Relaxed structures: MoN

In MoN, one Mo atom in 18 was replaced by Ti, V or Bi. All runs used one cell of 36 atoms, in which the atoms and the lattice relaxed.

MoN (P3m1), relaxed in HSEsol:
{"group": "P3m1", "cell": {"a": 2.826, "c": 2.803}, "sites": [["Mo", "1a", 0, 0, 0.9998], ["N", "1b", "1/3", "2/3", 0.5002]]}

Ti substituting for Mo in MoN (P3m1), 1 in 18, relaxed in r2SCAN:
{"group": "R3m", "cell": {"a": 8.583, "c": 16.989}, "sites": [["Mo", "3a", 0, 0, 0.0005], ["Mo", "3a", 0, 0, 0.1682], ["Mo", "3a", 0, 0, 0.4988], ["Mo", "3a", 0, 0, 0.6661], ["Mo", "3a", 0, 0, 0.8333], ["Mo", "18c", 0, 0.3332, 0], ["Mo", "18c", 0.0003, 0.3334, 0.1667], ["N", "9b", 0.2201, 0.11, 0.2517], ["N", "9b", 0.2202, 0.1101, 0.416], ["N", "9b", 0.2218, 0.1109, 0.0845], ["N", "9b", 0.222, 0.444, 0.2497], ["N", "9b", 0.2221, 0.4441, 0.4158], ["N", "9b", 0.2221, 0.111, 0.9154], ["Ti", "3a", 0, 0, 0.3336]]}

Ti substituting for Mo in MoN (P3m1), 1 in 18, relaxed in PBEsol:
{"group": "R3m", "cell": {"a": 8.532, "c": 16.892}, "sites": [["Mo", "3a", 0, 0, 0.1666], ["Mo", "3a", 0, 0, 0.3338], ["Mo", "3a", 0, 0, 0.5015], ["Mo", "3a", 0, 0, 0.8322], ["Mo", "3a", 0, 0, 0.9995], ["Mo", "18c", 0, 0.3331, 0.3334], ["Mo", "18c", 0.0003, 0.3333, 0.5], ["N", "9b", 0.2202, 0.1101, 0.5849], ["N", "9b", 0.2203, 0.1102, 0.7493], ["N", "9b", 0.2218, 0.1109, 0.4177], ["N", "9b", 0.222, 0.444, 0.5831], ["N", "9b", 0.222, 0.444, 0.7492], ["N", "9b", 0.2221, 0.111, 0.2489], ["Ti", "3a", 0, 0, 0.6669]]}

Ti substituting for Mo in MoN (P3m1), 1 in 18, relaxed in HSE06:
{"group": "R3m", "cell": {"a": 8.519, "c": 16.863}, "sites": [["Mo", "3a", 0, 0, 0.0007], ["Mo", "3a", 0, 0, 0.1683], ["Mo", "3a", 0, 0, 0.4987], ["Mo", "3a", 0, 0, 0.6659], ["Mo", "3a", 0, 0, 0.8333], ["Mo", "18c", 0.0002, 0.3335, 0.6666], ["Mo", "18c", 0.0003, 0.3335, 0.1666], ["N", "9b", 0.22, 0.11, 0.2521], ["N", "9b", 0.2201, 0.1101, 0.4161], ["N", "9b", 0.2217, 0.1108, 0.0848], ["N", "9b", 0.222, 0.4439, 0.2497], ["N", "9b", 0.222, 0.111, 0.9152], ["N", "9b", 0.222, 0.4441, 0.4155], ["Ti", "3a", 0, 0, 0.3337]]}

Ti substituting for Mo in MoN (P3m1), 1 in 18, relaxed in HSEsol:
{"group": "R3m", "cell": {"a": 8.472, "c": 16.783}, "sites": [["Mo", "3a", 0, 0, 0.1667], ["Mo", "3a", 0, 0, 0.334], ["Mo", "3a", 0, 0, 0.5017], ["Mo", "3a", 0, 0, 0.8321], ["Mo", "3a", 0, 0, 0.9994], ["Mo", "18c", 0.0002, 0.3335, 0], ["Mo", "18c", 0.0003, 0.3335, 0.5], ["N", "9b", 0.2199, 0.11, 0.5853], ["N", "9b", 0.2201, 0.11, 0.7493], ["N", "9b", 0.2217, 0.1109, 0.418], ["N", "9b", 0.222, 0.444, 0.583], ["N", "9b", 0.222, 0.444, 0.7489], ["N", "9b", 0.222, 0.111, 0.2485], ["Ti", "3a", 0, 0, 0.667]]}

V substituting for Mo in MoN (P3m1), 1 in 18, relaxed in r2SCAN:
{"group": "R3m", "cell": {"a": 8.568, "c": 16.971}, "sites": [["Mo", "3a", 0, 0, 0.0007], ["Mo", "3a", 0, 0, 0.1687], ["Mo", "3a", 0, 0, 0.498], ["Mo", "3a", 0, 0, 0.666], ["Mo", "3a", 0, 0, 0.8335], ["Mo", "18c", 0.0001, 0.3338, 0.8334], ["Mo", "18c", 0.0001, 0.3319, 0.3334], ["N", "9b", 0.2182, 0.1091, 0.2521], ["N", "9b", 0.2184, 0.1092, 0.4149], ["N", "9b", 0.222, 0.444, 0.4161], ["N", "9b", 0.222, 0.111, 0.0842], ["N", "9b", 0.222, 0.444, 0.2494], ["N", "9b", 0.2222, 0.4444, 0.583], ["V", "3a", 0, 0, 0.3334]]}

V substituting for Mo in MoN (P3m1), 1 in 18, relaxed in PBEsol:
{"group": "R3m", "cell": {"a": 8.518, "c": 16.874}, "sites": [["Mo", "3a", 0, 0, 0.1668], ["Mo", "3a", 0, 0, 0.334], ["Mo", "3a", 0, 0, 0.5019], ["Mo", "3a", 0, 0, 0.8315], ["Mo", "3a", 0, 0, 0.9994], ["Mo", "18c", 0.0001, 0.332, 0.6667], ["Mo", "18c", 0.0001, 0.3338, 0.1667], ["N", "9b", 0.2182, 0.1091, 0.5854], ["N", "9b", 0.2184, 0.1092, 0.7482], ["N", "9b", 0.222, 0.4439, 0.7495], ["N", "9b", 0.222, 0.111, 0.4174], ["N", "9b", 0.222, 0.444, 0.5828], ["N", "9b", 0.2222, 0.4444, 0.9163], ["V", "3a", 0, 0, 0.6668]]}

V substituting for Mo in MoN (P3m1), 1 in 18, relaxed in HSEsol:
{"group": "R3m", "cell": {"a": 8.454, "c": 16.767}, "sites": [["Mo", "3a", 0, 0, 0.0008], ["Mo", "3a", 0, 0, 0.1687], ["Mo", "3a", 0, 0, 0.498], ["Mo", "3a", 0, 0, 0.666], ["Mo", "3a", 0, 0, 0.8335], ["Mo", "18c", 0, 0.3338, 0.8334], ["Mo", "18c", 0.0002, 0.3319, 0.3334], ["N", "9b", 0.2178, 0.1089, 0.2524], ["N", "9b", 0.2181, 0.109, 0.4148], ["N", "9b", 0.222, 0.4439, 0.416], ["N", "9b", 0.222, 0.111, 0.0843], ["N", "9b", 0.222, 0.444, 0.2493], ["N", "9b", 0.2222, 0.4444, 0.5829], ["V", "3a", 0, 0, 0.3335]]}

Bi substituting for Mo in MoN (P3m1), 1 in 18, relaxed in r2SCAN:
{"group": "R3m", "cell": {"a": 8.67, "c": 17.358}, "sites": [["Bi", "3a", 0, 0, 0.3353], ["Mo", "3a", 0, 0, 0.1636], ["Mo", "3a", 0, 0, 0.5062], ["Mo", "3a", 0, 0, 0.6707], ["Mo", "3a", 0, 0, 0.834], ["Mo", "3a", 0, 0, 0.9994], ["Mo", "18c", 0.0007, 0.3306, 0.8326], ["Mo", "18c", 0.0041, 0.3437, 0.3321], ["N", "9b", 0.2172, 0.4344, 0.9045], ["N", "9b", 0.218, 0.436, 0.0982], ["N", "9b", 0.2184, 0.1092, 0.5892], ["N", "9b", 0.2208, 0.1104, 0.9131], ["N", "9b", 0.2211, 0.1105, 0.08], ["N", "9b", 0.2213, 0.1107, 0.7492]]}

Bi substituting for Mo in MoN (P3m1), 1 in 18, relaxed in PBEsol:
{"group": "R3m", "cell": {"a": 8.619, "c": 17.227}, "sites": [["Bi", "3a", 0, 0, 0.335], ["Mo", "3a", 0, 0, 0.1641], ["Mo", "3a", 0, 0, 0.5056], ["Mo", "3a", 0, 0, 0.6698], ["Mo", "3a", 0, 0, 0.8339], ["Mo", "3a", 0, 0, 0.9998], ["Mo", "18c", 0.0005, 0.3307, 0.8326], ["Mo", "18c", 0.003, 0.3427, 0.3323], ["N", "9b", 0.2165, 0.433, 0.9055], ["N", "9b", 0.2174, 0.4348, 0.0971], ["N", "9b", 0.2194, 0.1097, 0.5883], ["N", "9b", 0.2209, 0.1105, 0.9134], ["N", "9b", 0.221, 0.1105, 0.7488], ["N", "9b", 0.2213, 0.1107, 0.081]]}

Bi substituting for Mo in MoN (P3m1), 1 in 18, relaxed in HSE06:
{"group": "R3m", "cell": {"a": 8.608, "c": 17.228}, "sites": [["Bi", "3a", 0, 0, 0.3356], ["Mo", "3a", 0, 0, 0.164], ["Mo", "3a", 0, 0, 0.5065], ["Mo", "3a", 0, 0, 0.6711], ["Mo", "3a", 0, 0, 0.8344], ["Mo", "3a", 0, 0, 0.9997], ["Mo", "18c", 0.0008, 0.3303, 0.8322], ["Mo", "18c", 0.0047, 0.344, 0.332], ["N", "9b", 0.217, 0.4341, 0.9046], ["N", "9b", 0.2172, 0.1086, 0.5899], ["N", "9b", 0.2179, 0.4358, 0.0985], ["N", "9b", 0.2203, 0.1102, 0.0797], ["N", "9b", 0.2209, 0.1104, 0.7491], ["N", "9b", 0.221, 0.1105, 0.9127]]}

Bi substituting for Mo in MoN (P3m1), 1 in 18, relaxed in HSEsol:
{"group": "R3m", "cell": {"a": 8.561, "c": 17.121}, "sites": [["Bi", "3a", 0, 0, 0.3355], ["Mo", "3a", 0, 0, 0.1643], ["Mo", "3a", 0, 0, 0.5061], ["Mo", "3a", 0, 0, 0.6706], ["Mo", "3a", 0, 0, 0.8344], ["Mo", "3a", 0, 0, 0.9999], ["Mo", "18c", 0.0006, 0.3305, 0.8324], ["Mo", "18c", 0.004, 0.3435, 0.3321], ["N", "9b", 0.2167, 0.4333, 0.9055], ["N", "9b", 0.2177, 0.4353, 0.0978], ["N", "9b", 0.2181, 0.1091, 0.5892], ["N", "9b", 0.2204, 0.1102, 0.0803], ["N", "9b", 0.2208, 0.1104, 0.7486], ["N", "9b", 0.2209, 0.1105, 0.9128]]}
